Relaxed structures: HfPt9Sn2

In HfPt9Sn2, one Pt atom in 36 (site 3 of 4) was replaced by Cu or Au. All runs used one cell of 48 atoms, in which the atoms and the lattice relaxed.

HfPt9Sn2 (P4/mmm), relaxed in r2SCAN:
{"group": "P4/mmm", "cell": {"a": 4.015, "c": 12.092}, "sites": [["Hf", "1a", 0, 0, 0], ["Pt", "1c", 0.5, 0.5, 0], ["Pt", "2e", 0, 0.5, 0.5], ["Pt", "2h", 0.5, 0.5, 0.3323], ["Pt", "4i", 0, 0.5, 0.1627], ["Sn", "2g", 0, 0, 0.3334]]}

HfPt9Sn2 (P4/mmm), relaxed in PBEsol:
{"group": "P4/mmm", "cell": {"a": 3.995, "c": 12.032}, "sites": [["Hf", "1a", 0, 0, 0], ["Pt", "1c", 0.5, 0.5, 0], ["Pt", "2e", 0, 0.5, 0.5], ["Pt", "2h", 0.5, 0.5, 0.3323], ["Pt", "4i", 0, 0.5, 0.1627], ["Sn", "2g", 0, 0, 0.3332]]}

Cu substituting for Pt (site 3 of 4) in HfPt9Sn2 (P4/mmm), 1 in 36, relaxed in r2SCAN:
{"group": "I4mm", "cell": {"a": 8.027, "c": 24.114}, "sites": [["Cu", "2a", 0, 0, 0.4154], ["Hf", "8c", 0.2495, 0.2495, 0.2502], ["Pt", "2a", 0, 0, 0.0835], ["Pt", "2a", 0, 0, 0.2515], ["Pt", "2a", 0, 0, 0.5822], ["Pt", "2a", 0, 0, 0.7502], ["Pt", "2a", 0, 0, 0.9167], ["Pt", "4b", 0, 0.5, 0.0841], ["Pt", "4b", 0, 0.5, 0.2501], ["Pt", "4b", 0, 0.5, 0.4162], ["Pt", "8d", 0, 0.2475, 0.4971], ["Pt", "8d", 0, 0.2491, 0.3336], ["Pt", "8d", 0, 0.2492, 0.1687], ["Pt", "8d", 0, 0.2497, 0.6688], ["Pt", "8d", 0, 0.2504, 0.8314], ["Pt", "8d", 0, 0.2513, 0.0004], ["Sn", "8c", 0.2487, 0.2487, 0.9166], ["Sn", "8c", 0.2492, 0.2492, 0.5831]]}

Cu substituting for Pt (site 3 of 4) in HfPt9Sn2 (P4/mmm), 1 in 36, relaxed in PBEsol:
{"group": "I4mm", "cell": {"a": 7.986, "c": 24.002}, "sites": [["Cu", "2a", 0, 0, 0.4155], ["Hf", "8c", 0.2496, 0.2496, 0.2502], ["Pt", "2a", 0, 0, 0.0834], ["Pt", "2a", 0, 0, 0.2513], ["Pt", "2a", 0, 0, 0.5824], ["Pt", "2a", 0, 0, 0.7502], ["Pt", "2a", 0, 0, 0.9166], ["Pt", "4b", 0, 0.5, 0.084], ["Pt", "4b", 0, 0.5, 0.2501], ["Pt", "4b", 0, 0.5, 0.4162], ["Pt", "8d", 0, 0.2477, 0.4974], ["Pt", "8d", 0, 0.2492, 0.3333], ["Pt", "8d", 0, 0.2493, 0.1687], ["Pt", "8d", 0, 0.2498, 0.6688], ["Pt", "8d", 0, 0.2504, 0.8315], ["Pt", "8d", 0, 0.2512, 0.0003], ["Sn", "8c", 0.2492, 0.2492, 0.5832], ["Sn", "8c", 0.2493, 0.2493, 0.9165]]}

Au substituting for Pt (site 3 of 4) in HfPt9Sn2 (P4/mmm), 1 in 36, relaxed in r2SCAN:
{"group": "I4mm", "cell": {"a": 8.044, "c": 24.177}, "sites": [["Au", "2a", 0, 0, 0.4155], ["Hf", "8c", 0.2497, 0.2497, 0.2498], ["Pt", "2a", 0, 0, 0.0839], ["Pt", "2a", 0, 0, 0.2507], ["Pt", "2a", 0, 0, 0.5829], ["Pt", "2a", 0, 0, 0.7498], ["Pt", "2a", 0, 0, 0.9164], ["Pt", "4b", 0, 0.5, 0.0842], ["Pt", "4b", 0, 0.5, 0.2496], ["Pt", "4b", 0, 0.5, 0.4161], ["Pt", "8d", 0, 0.2495, 0.1687], ["Pt", "8d", 0, 0.2497, 0.6686], ["Pt", "8d", 0, 0.25, 0.831], ["Pt", "8d", 0, 0.2504, 0.0007], ["Pt", "8d", 0, 0.251, 0.4994], ["Pt", "8d", 0, 0.2517, 0.3315], ["Sn", "8c", 0.2452, 0.2452, 0.9169], ["Sn", "8c", 0.2494, 0.2494, 0.5836]]}

Au substituting for Pt (site 3 of 4) in HfPt9Sn2 (P4/mmm), 1 in 36, relaxed in PBEsol:
{"group": "I4mm", "cell": {"a": 8.003, "c": 24.06}, "sites": [["Au", "2a", 0, 0, 0.4156], ["Hf", "8c", 0.2497, 0.2497, 0.2498], ["Pt", "2a", 0, 0, 0.0838], ["Pt", "2a", 0, 0, 0.2506], ["Pt", "2a", 0, 0, 0.583], ["Pt", "2a", 0, 0, 0.7499], ["Pt", "2a", 0, 0, 0.9164], ["Pt", "4b", 0, 0.5, 0.0842], ["Pt", "4b", 0, 0.5, 0.2496], ["Pt", "4b", 0, 0.5, 0.4161], ["Pt", "8d", 0, 0.2495, 0.1687], ["Pt", "8d", 0, 0.2497, 0.6686], ["Pt", "8d", 0, 0.25, 0.831], ["Pt", "8d", 0, 0.2503, 0.0006], ["Pt", "8d", 0, 0.251, 0.4995], ["Pt", "8d", 0, 0.2516, 0.3315], ["Sn", "8c", 0.2457, 0.2457, 0.9167], ["Sn", "8c", 0.2494, 0.2494, 0.5837]]}
